Relaxed structures: CuGaCl4

Hydrostatic pressure was applied to CuGaCl4. The atoms and the lattice relaxed at each pressure.

CuGaCl4 (Cmmm), unstable to distortion according to a learned potential, relaxed in PBEsol (Quantum ESPRESSO) (doubtful):
{"group": "Cmmm", "cell": {"a": 7.852, "b": 8.898, "c": 3.516}, "sites": [["Cl", "4h", 0.199, 0, 0.5], ["Cl", "4i", 0, 0.3141, 0], ["Cu", "2a", 0, 0, 0], ["Ga", "2c", 0, 0.5, 0.5]]}

CuGaCl4 (Cmmm), at 2 GPa, relaxed in PBEsol (Quantum ESPRESSO):
{"group": "Cmmm", "cell": {"a": 7.787, "b": 8.459, "c": 3.519}, "sites": [["Cl", "4h", 0.2012, 0, 0.5], ["Cl", "4i", 0, 0.3053, 0], ["Cu", "2a", 0, 0, 0], ["Ga", "2c", 0, 0.5, 0.5]]}

CuGaCl4 (Cmmm), at 4 GPa, relaxed in PBEsol (Quantum ESPRESSO):
{"group": "Cmmm", "cell": {"a": 7.74, "b": 8.279, "c": 3.509}, "sites": [["Cl", "4h", 0.2022, 0, 0.5], ["Cl", "4i", 0, 0.302, 0], ["Cu", "2a", 0, 0, 0], ["Ga", "2c", 0, 0.5, 0.5]]}

CuGaCl4 (Cmmm), at 6 GPa, relaxed in PBEsol (Quantum ESPRESSO):
{"group": "Cmmm", "cell": {"a": 7.688, "b": 8.138, "c": 3.493}, "sites": [["Cl", "4h", 0.2029, 0, 0.5], ["Cl", "4i", 0, 0.2998, 0], ["Cu", "2a", 0, 0, 0], ["Ga", "2c", 0, 0.5, 0.5]]}

CuGaCl4 (Cmmm), at 8 GPa, relaxed in PBEsol (Quantum ESPRESSO):
{"group": "Cmmm", "cell": {"a": 7.644, "b": 8.04, "c": 3.476}, "sites": [["Cl", "4h", 0.2033, 0, 0.5], ["Cl", "4i", 0, 0.2983, 0], ["Cu", "2a", 0, 0, 0], ["Ga", "2c", 0, 0.5, 0.5]]}
